Trigonal CrNbS2Se2 from first principles

This crystal was built from CrVS2Se2 (P3m1; itself made from MoSe2 by substitution) by replacing V by Nb.

The geometry is from rev-vdW-DF2 (VASP, 500 eV cutoff) under symmetry constraints.

Computing times, on virtual CPUs of a shared server
Method | k-points | One run
rev-vdW-DF2 (VASP) | 14×14×3 | 2.5 min on 8 CPUs
One run is the wall time to compute the 6-atom cell from scratch, at fixed geometry with those k-points, plus any analysis of its bands, orbitals and charges, which differs between methods.

The density of states is a broadened average over interpolated bands, and can be 20% or more from the value at the Fermi level itself. The properties listed below are for a state with no moment on Cr. The formation energy's elemental references include the S8 molecule.

Property | rev-vdW-DF2
Formation energy (eV/atom) | −0.805
Volume per atom (Å³) | 18.88
Density of states at E_F (states/eV per atom) | 0.54

It has no band gap in rev-vdW-DF2, and the states at the Fermi level are mainly Nb d and Cr d.

{"space_group": "P3m1 (No. 156)", "abc_angstrom": [3.262, 3.262, 12.289], "angles": [90, 90, 120], "sites": [["S", "1a", 0, 0, 0.884], ["S", "1b", 0.3333, 0.6667, 0.3666], ["Nb", "1b", 0.3333, 0.6667, 0.7565], ["Cr", "1a", 0, 0, 0.2546], ["Se", "1a", 0, 0, 0.6124], ["Se", "1b", 0.3333, 0.6667, 0.126]]}